Relaxed structures: AuAlF4

In AuAlF4, every Al atom was replaced by Sc, Ga or In. Each began in the structure of AuAlF4, and the atoms and the lattice relaxed within its symmetry.

AuAlF4 (Cmmm), unstable to distortion according to a learned potential, relaxed in PBE+D3(BJ):
{"group": "Cmmm", "cell": {"a": 7.567, "b": 8.055, "c": 2.837}, "sites": [["Al", "2a", 0, 0, 0], ["Au", "2c", 0, 0.5, 0.5], ["F", "4g", 0.2353, 0, 0], ["F", "4j", 0, 0.1499, 0.5]]}

AuGaF4 (Cmmm), unstable to distortion according to a learned potential, relaxed in r2SCAN+D3(BJ):
{"group": "Cmmm", "cell": {"a": 7.588, "b": 7.906, "c": 2.92}, "sites": [["Au", "2c", 0, 0.5, 0.5], ["F", "4g", 0.2424, 0, 0], ["F", "4j", 0, 0.1596, 0.5], ["Ga", "2a", 0, 0, 0]]}

AuGaF4 (Cmmm), held on the lattice of AuAlF4, relaxed in r2SCAN+D3(BJ):
{"group": "Cmmm", "cell": {"a": 7.491, "b": 7.9, "c": 2.803}, "sites": [["Au", "2c", 0, 0.5, 0.5], ["F", "4g", 0.2435, 0, 0], ["F", "4j", 0, 0.1634, 0.5], ["Ga", "2a", 0, 0, 0]]}

AuGaF4 (Cmmm), held on the lattice of AuAlF4, relaxed in PBE+D3(BJ):
{"group": "Cmmm", "cell": {"a": 7.567, "b": 8.062, "c": 2.836}, "sites": [["Au", "2c", 0, 0.5, 0.5], ["F", "4g", 0.2447, 0, 0], ["F", "4j", 0, 0.1629, 0.5], ["Ga", "2a", 0, 0, 0]]}
